Crystal record: HfRePtSe6 (P3m1)

HfRePtSe6 was built from HfZrSnSe6 (P3m1; itself made from ZrSe2 by substitution) by replacing Sn by Pt, then replacing Zr by Re.

How was it computed?
r2SCAN+rVV10: meta-GGA DFT (our DFT code), gave the structure
rVV10: plane-wave DFT (our DFT code), relaxed for itself

Computing times, on virtual CPUs of a shared AMD EPYC server
Method | k-points | One run
r2SCAN+rVV10 (our DFT code) | 10×10×2 | 1.7 min on 2 CPUs
rVV10 (our DFT code) | 10×10×2 | 91 s on 1 CPU
r2SCAN (our DFT code) | 10×10×2 | 2 min on 1 CPU
mBEEF (VASP) | 10×10×2 | not given
r2SCAN+rVV10+SOC (VASP) | 10×10×2 | not given
One run is the wall time to compute the 9-atom cell from scratch, at fixed geometry with those k-points, plus any analysis of its bands, orbitals and charges, which differs between methods.

A machine-learned potential finds that this structure, once disturbed, distorts and gains at least 92 meV per atom. r2SCAN+rVV10 tends to overstate a metal's moments. The density of states is a broadened average over interpolated bands, and can be 20% or more from the value at the Fermi level itself. Bulk HfRePtSe6 was computed with parallel spins. At its relaxed geometry under rVV10, the lower of two antiparallel starts ends within 15 meV per magnetic atom, so the true order is left open. That test may not hold for r2SCAN+rVV10, which finds much larger moments.

Where are the atoms?
data_HfRePtSe6
_symmetry_space_group_name_H-M 'P3m1'
_symmetry_Int_Tables_number 156
_cell_length_a 3.702
_cell_length_b 3.702
_cell_length_c 17.423
_cell_angle_alpha 90
_cell_angle_beta 90
_cell_angle_gamma 120
loop_
_atom_site_label
_atom_site_fract_x
_atom_site_fract_y
_atom_site_fract_z
Se1 0.6667 0.3333 0.2505
Se2 0.3333 0.6667 0.0922
Se3 0.6667 0.3333 0.5729
Se4 0.3333 0.6667 0.4011
Se5 0.6667 0.3333 0.9287
Se6 0.3333 0.6667 0.7544
Re1 0 0 0.0109
Pt1 0 0 0.3254
Hf1 0 0 0.6638

What does the calculation predict?
Formation energy (eV/atom): r2SCAN+rVV10 gives −0.661, rVV10 gives −0.494
Spin moment per atom (μB): r2SCAN+rVV10 gives 0.29, rVV10 gives 0.10
Volume per atom (Å³): r2SCAN+rVV10 gives 22.97, rVV10 gives 23.24
Density of states at E_F (states/eV per atom): r2SCAN+rVV10 gives 0.21, rVV10 gives 0.40

It has no band gap in r2SCAN+rVV10, and the states at the Fermi level are mainly Re d and Se p.